Relaxed structures: ZnPtF6

In ZnPtF6, every Pt atom was replaced by Cr or W. Each began in the structure of ZnPtF6, and the atoms and the lattice relaxed within its symmetry.

ZnCrF6 (R-3), spin-polarized, relaxed in PBEsol (GPAW):
{"group": "R-3", "cell": {"a": 4.994, "c": 13.339}, "sites": [["Cr", "3a", 0, 0, 0], ["F", "18f", 0.0192, 0.3852, 0.746], ["Zn", "3b", 0, 0, 0.5]]}

ZnWF6 (R-3), relaxed in PBEsol (GPAW):
{"group": "R-3", "cell": {"a": 5.058, "c": 14.172}, "sites": [["F", "18f", 0.0082, 0.3687, 0.7489], ["W", "3a", 0, 0, 0], ["Zn", "3b", 0, 0, 0.5]]}

ZnCrF6 (R-3), held on the lattice of ZnPtF6, spin-polarized, relaxed in PBEsol (GPAW):
{"group": "R-3", "cell": {"a": 4.989, "c": 13.729}, "sites": [["Cr", "3a", 0, 0, 0], ["F", "18f", 0.0171, 0.6263, 0.7449], ["Zn", "3b", 0, 0, 0.5]]}
